Relaxed structures: MnFe4Co3

One point defect at a time was put into MnFe4Co3: Mn vacancy; Fe-on-Mn antisite; Co vacancy. The perfect cell has 32 atoms. Its lattice was held, and the atoms relaxed.

MnFe4Co3 (R-3m), spin-polarized, relaxed in r2SCAN:
{"group": "R-3m", "cell": {"a": 8.037, "c": 4.947}, "sites": [["Co", "9e", 0, 0.5, 0], ["Fe", "3a", 0, 0, 0], ["Fe", "9d", 0, 0.5, 0.5], ["Mn", "3b", 0, 0, 0.5]]}

MnFe4Co3 (R-3m), spin-polarized, relaxed in PBEsol:
{"group": "R-3m", "cell": {"a": 7.939, "c": 4.851}, "sites": [["Co", "9e", 0, 0.5, 0], ["Fe", "3a", 0, 0, 0], ["Fe", "9d", 0, 0.5, 0.5], ["Mn", "3b", 0, 0, 0.5]]}

A neutral Mn vacancy in MnFe4Co3 (R-3m), 32-atom cell, spin-polarized, relaxed in r2SCAN:
{"group": "R-3m", "cell": {"a": 8.037, "c": 19.787}, "sites": [["Co", "18h", 0.0011, 0.5005, 0.8746], ["Co", "18h", 0.0068, 0.5034, 0.6258], ["Fe", "6c", 0, 0, 0.1169], ["Fe", "6c", 0, 0, 0.3745], ["Fe", "9d", 0, 0.5, 0.5], ["Fe", "9e", 0, 0.5, 0], ["Fe", "18h", 0.0037, 0.5018, 0.2507], ["Mn", "3b", 0, 0, 0.5], ["Mn", "6c", 0, 0, 0.249]]}

A neutral Mn vacancy in MnFe4Co3 (R-3m), 32-atom cell, spin-polarized, relaxed in PBEsol:
{"group": "R-3m", "cell": {"a": 7.939, "c": 19.402}, "sites": [["Co", "18h", 0.0008, 0.5004, 0.3749], ["Co", "18h", 0.0036, 0.5018, 0.1252], ["Fe", "6c", 0, 0, 0.1255], ["Fe", "6c", 0, 0, 0.3785], ["Fe", "9d", 0, 0.5, 0.5], ["Fe", "9e", 0, 0.5, 0], ["Fe", "18h", 0.0003, 0.5002, 0.7509], ["Mn", "3a", 0, 0, 0], ["Mn", "6c", 0, 0, 0.2494]]}

A neutral Fe-on-Mn antisite in MnFe4Co3 (R-3m), 32-atom cell, spin-polarized, relaxed in r2SCAN:
{"group": "R-3m", "cell": {"a": 8.037, "c": 19.787}, "sites": [["Co", "18h", 0.0004, 0.5002, 0.8749], ["Co", "18h", 0.0029, 0.5014, 0.6254], ["Fe", "3a", 0, 0, 0], ["Fe", "6c", 0, 0, 0.1231], ["Fe", "6c", 0, 0, 0.3749], ["Fe", "9d", 0, 0.5, 0.5], ["Fe", "9e", 0, 0.5, 0], ["Fe", "18h", 0.0011, 0.5005, 0.2498], ["Mn", "3b", 0, 0, 0.5], ["Mn", "6c", 0, 0, 0.2499]]}

A neutral Fe-on-Mn antisite in MnFe4Co3 (R-3m), 32-atom cell, spin-polarized, relaxed in PBEsol:
{"group": "R-3m", "cell": {"a": 7.939, "c": 19.402}, "sites": [["Co", "18h", 0.0003, 0.5002, 0.3751], ["Co", "18h", 0.0016, 0.5008, 0.1252], ["Fe", "3b", 0, 0, 0.5], ["Fe", "6c", 0, 0, 0.1252], ["Fe", "6c", 0, 0, 0.3756], ["Fe", "9d", 0, 0.5, 0.5], ["Fe", "9e", 0, 0.5, 0], ["Fe", "18h", 0.0005, 0.5002, 0.7499], ["Mn", "3a", 0, 0, 0], ["Mn", "6c", 0, 0, 0.2499]]}

A neutral Co vacancy in MnFe4Co3 (R-3m), 32-atom cell, spin-polarized, relaxed in r2SCAN:
{"group": "C2/m", "cell": {"a": 13.92, "b": 8.037, "c": 8.064, "beta": 125.13}, "sites": [["Co", "2a", 0, 0, 0], ["Co", "4e", 0.25, 0.25, 0], ["Co", "4f", 0.25, 0.25, 0.5], ["Co", "4i", 0.2482, 0.5, 0.2507], ["Co", "8j", 0.0009, 0.2471, 0.7527], ["Fe", "2b", 0, 0.5, 0], ["Fe", "2c", 0, 0, 0.5], ["Fe", "4i", 0.1221, 0.5, 0.865], ["Fe", "4i", 0.1259, 0, 0.3764], ["Fe", "4i", 0.2467, 0, 0.2446], ["Fe", "8j", 0.1212, 0.2566, 0.622], ["Fe", "8j", 0.1257, 0.2509, 0.1264], ["Mn", "4i", 0.1195, 0.5, 0.3827], ["Mn", "4i", 0.1262, 0, 0.8736]]}

A neutral Co vacancy in MnFe4Co3 (R-3m), 32-atom cell, spin-polarized, relaxed in PBEsol:
{"group": "C2/m", "cell": {"a": 13.723, "b": 7.939, "c": 7.927, "beta": 125.16}, "sites": [["Co", "2a", 0, 0, 0], ["Co", "4e", 0.25, 0.25, 0], ["Co", "4f", 0.25, 0.25, 0.5], ["Co", "4i", 0.2495, 0.5, 0.2486], ["Co", "8j", 0.0004, 0.2475, 0.2487], ["Fe", "2b", 0, 0.5, 0], ["Fe", "2c", 0, 0, 0.5], ["Fe", "4i", 0.1216, 0.5, 0.3787], ["Fe", "4i", 0.1257, 0, 0.8749], ["Fe", "4i", 0.248, 0, 0.2488], ["Fe", "8j", 0.1214, 0.2566, 0.6209], ["Fe", "8j", 0.1255, 0.2511, 0.1252], ["Mn", "4i", 0.1208, 0.5, 0.862], ["Mn", "4i", 0.1262, 0, 0.3776]]}
